Relaxed structures: NbPd12Sn3

One point defect at a time was put into NbPd12Sn3: Sn-on-Pd antisite (site 2 of 5); Pd vacancy (site 4 of 5). The perfect cell has 32 atoms. Its lattice was held, and the atoms relaxed.

NbPd12Sn3 (P4/mmm), relaxed in r2SCAN:
{"group": "P4/mmm", "cell": {"a": 3.984, "c": 15.956}, "sites": [["Nb", "1a", 0, 0, 0], ["Pd", "1c", 0.5, 0.5, 0], ["Pd", "1d", 0.5, 0.5, 0.5], ["Pd", "2h", 0.5, 0.5, 0.2457], ["Pd", "4i", 0, 0.5, 0.1186], ["Pd", "4i", 0, 0.5, 0.3739], ["Sn", "1b", 0, 0, 0.5], ["Sn", "2g", 0, 0, 0.2518]]}

NbPd12Sn3 (P4/mmm), relaxed in PBEsol:
{"group": "P4/mmm", "cell": {"a": 3.957, "c": 15.846}, "sites": [["Nb", "1a", 0, 0, 0], ["Pd", "1c", 0.5, 0.5, 0], ["Pd", "1d", 0.5, 0.5, 0.5], ["Pd", "2h", 0.5, 0.5, 0.2459], ["Pd", "4i", 0, 0.5, 0.1188], ["Pd", "4i", 0, 0.5, 0.3739], ["Sn", "1b", 0, 0, 0.5], ["Sn", "2g", 0, 0, 0.2515]]}

A neutral Sn-on-Pd antisite (site 2 of 5) in NbPd12Sn3 (P4/mmm), 32-atom cell, relaxed in r2SCAN:
{"group": "I4/mmm", "cell": {"a": 5.635, "c": 31.911}, "sites": [["Nb", "4d", 0, 0.5, 0.25], ["Pd", "2a", 0, 0, 0], ["Pd", "4e", 0, 0, 0.1282], ["Pd", "4e", 0, 0, 0.25], ["Pd", "4e", 0, 0, 0.3719], ["Pd", "16m", 0.2497, 0.2497, 0.4369], ["Pd", "16m", 0.2497, 0.2497, 0.3089], ["Sn", "2b", 0, 0, 0.5], ["Sn", "4c", 0, 0.5, 0], ["Sn", "8g", 0, 0.5, 0.1251]]}

A neutral Sn-on-Pd antisite (site 2 of 5) in NbPd12Sn3 (P4/mmm), 32-atom cell, relaxed in PBEsol:
{"group": "I4/mmm", "cell": {"a": 5.596, "c": 31.693}, "sites": [["Nb", "4d", 0, 0.5, 0.25], ["Pd", "2a", 0, 0, 0], ["Pd", "4e", 0, 0, 0.1282], ["Pd", "4e", 0, 0, 0.2499], ["Pd", "4e", 0, 0, 0.3721], ["Pd", "16m", 0.2496, 0.2496, 0.309], ["Pd", "16m", 0.2498, 0.2498, 0.0631], ["Sn", "2b", 0, 0, 0.5], ["Sn", "4c", 0, 0.5, 0], ["Sn", "8g", 0, 0.5, 0.1253]]}

A neutral Pd vacancy (site 4 of 5) in NbPd12Sn3 (P4/mmm), 32-atom cell, relaxed in r2SCAN:
31
Lattice="-3.9844 3.9844 0 -3.9844 -3.9844 0 3.9844 0 15.9557" pbc="T T T"
Nb -3.984 -3.96 0.038
Pd -5.872 -1.992 0.049
Pd -2.097 -1.992 0.049
Nb -3.984 -0.025 0.038
Pd -5.977 0 1.905
Pd -1.992 0 1.905
Pd -3.984 1.992 1.875
Pd -2.03 -1.992 3.883
Pd -1.954 1.992 3.883
Sn -3.984 -0.022 3.962
Sn 0 0.022 3.962
Pd -3.984 -1.992 5.945
Pd -5.977 0 5.93
Pd -1.992 0 5.93
Pd -3.984 1.992 5.925
Pd -1.987 -1.992 7.965
Sn -3.984 0.001 7.956
Sn 0 -0.001 7.956
Pd -1.998 1.992 7.965
Pd 0 -1.992 9.998
Pd -1.992 0 9.99
Pd 1.992 0 9.99
Pd 0 1.992 9.981
Sn -3.984 0.004 11.947
Sn 0 -0.004 11.947
Pd -2.016 -1.992 12.053
Pd -1.968 1.992 12.053
Pd 0 -1.992 14.053
Pd -1.992 0 14.096
Pd 1.992 0 14.096
Pd 0 1.992 14.161

A neutral Pd vacancy (site 4 of 5) in NbPd12Sn3 (P4/mmm), 32-atom cell, relaxed in PBEsol:
31
Lattice="-3.9568 3.9568 0 -3.9568 -3.9568 0 3.9568 0 15.8463" pbc="T T T"
Nb -3.957 -3.934 0.039
Pd -5.848 -1.978 0.045
Pd -2.065 -1.978 0.045
Nb -3.957 -0.022 0.039
Pd -5.935 0 1.893
Pd -1.978 0 1.893
Pd -3.957 1.978 1.867
Pd -2.002 -1.978 3.864
Sn -3.957 -0.03 3.928
Sn 0 0.03 3.928
Pd -1.955 1.978 3.864
Pd -3.957 -1.978 5.901
Pd -5.935 0 5.89
Pd -1.978 0 5.89
Pd -3.957 1.978 5.891
Pd -1.978 -1.978 7.911
Sn -3.957 0.003 7.902
Sn 0 -0.003 7.902
Pd -1.979 1.978 7.911
Pd 0 -1.978 9.926
Pd -1.978 0 9.921
Pd 1.978 0 9.921
Pd 0 1.978 9.917
Sn -3.957 0.003 11.87
Sn 0 -0.003 11.87
Pd -1.995 -1.978 11.967
Pd -1.961 1.978 11.967
Pd 0 -1.978 13.963
Pd -1.978 0 13.997
Pd 1.978 0 13.997
Pd 0 1.978 14.049
